Computed properties of La5AsP3Sb (Cm)

La5AsP3Sb was modelled from La5P4Sb (C2/m) by replacing 25% of the P by As in an ordered pattern.

PBEsol: plane-wave DFT (VASP), gave the structure
MACE-MPA-0: machine-learned potential, relaxed for itself
r2SCAN: meta-GGA DFT (VASP), at the PBEsol geometry

Computing times, on virtual CPUs of a shared Intel Xeon server
Method | k-points | One run
PBEsol (VASP) | 8×8×8 | 4 min on 16 CPUs
r2SCAN (VASP) | 8×8×8 | 9.4 min on 8 CPUs
TASK (VASP) | 8×8×8 | 8.4 min on 8 CPUs
MACE-MPA-0 | n/a | under 1 s on 1 CPU
One run is the wall time to compute the 10-atom cell from scratch, at fixed geometry with those k-points, plus any analysis of its bands, orbitals and charges, which differs between methods.

The formation energy's elemental references include orthorhombic P. The density of states is a broadened average over interpolated bands, and can be 20% or more from the value at the Fermi level itself.

data_La5AsP3Sb
_symmetry_space_group_name_H-M 'Cm'
_symmetry_Int_Tables_number 8
_cell_length_a 14.29
_cell_length_b 4.299
_cell_length_c 10.609
_cell_angle_alpha 90
_cell_angle_beta 119.64
_cell_angle_gamma 90
loop_
_atom_site_label
_atom_site_fract_x
_atom_site_fract_y
_atom_site_fract_z
As1 0.7973 0 0.7043
P1 0.2025 0 0.2952
P2 0.5973 0 0.901
P3 0.4016 0 0.1004
Sb1 0.0012 0 0.499
La1 0.0011 0 0.0029
La2 0.7956 0 0.1888
La3 0.2025 0 0.8142
La4 0.6066 0 0.3879
La5 0.3944 0 0.6064

Formation energy (eV/atom): PBEsol gives −1.472, MACE-MPA-0 gives −1.503
Volume per atom (Å³): PBEsol gives 28.33, MACE-MPA-0 gives 29.53
Bulk modulus (GPa): MACE-MPA-0 gives 62
Density of states within 0.4 eV of E_F (states/eV per atom): PBEsol gives 0.23, r2SCAN gives 0.15

It has no band gap in PBEsol.

At 0 K, MACE-MPA-0 finds no imaginary vibration in a supercell of 80 atoms.